AuNi6Al (P4/mmm)

This crystal was modelled from PdNi6Al (P4/mmm) by replacing Pd by Au.

How was it computed?
Quantum ESPRESSO relaxed the cell in PBEsol, with GBRV 1.5 ultrasoft PBEsol pseudopotentials, cutoffs of 45 Ry for the orbitals and 360 Ry for the density, and Gaussian smearing of 0.1 eV. That geometry also served for revTPSS (VASP). A copy was also relaxed with the machine-learned potential PET-OMat-S.

Computing times, on virtual CPUs of a shared server
Method | k-points | One run
PBEsol (Quantum ESPRESSO) | 10×10×5 | 2.7 min on 8 CPUs
revTPSS (VASP) | 10×10×5 | not given
PET-OMat-S | n/a | 1.6 s on 1 CPU
One run is the wall time to compute the 8-atom cell from scratch, at fixed geometry with those k-points, plus any analysis of its bands, orbitals and charges, which differs between methods.

The density of states is a broadened average over interpolated bands, and can be 20% or more from the value at the Fermi level itself. The spins were started parallel, and another order may lie lower.

Where are the atoms?
The crystal is tetragonal (P4/mmm). Its primitive cell in extended XYZ format, in Å:
8
Lattice="-3.5827 0 0 0 -3.5827 0 0 0 7.1507" pbc="T T T"
Al 0 0 0
Ni -1.791 -1.791 0
Ni -1.791 -1.791 3.575
Ni -1.791 0 1.71
Ni -1.791 0 5.441
Ni 0 -1.791 1.71
Ni 0 -1.791 5.441
Au 0 0 3.575

What does the calculation predict?
Property | PBEsol | PET-OMat-S | revTPSS
Formation energy (eV/atom) | −0.158 | −0.166 | n/a
Spin moment per atom (μB) | 0.24 | n/a | 0.27
Volume per atom (Å³) | 11.47 | 11.90 | n/a
Bulk modulus (GPa) | n/a | 183 | n/a
Density of states at E_F (states/eV per atom) | 1.15 | n/a | 1.02

It has no band gap in PBEsol, and the states at the Fermi level are mainly Ni d. The force field EAM disagrees on the bulk modulus, giving 125 GPa.

What is known of its stability?
At 0 K, PET-OMat-S finds no imaginary vibration in a supercell of 32 atoms.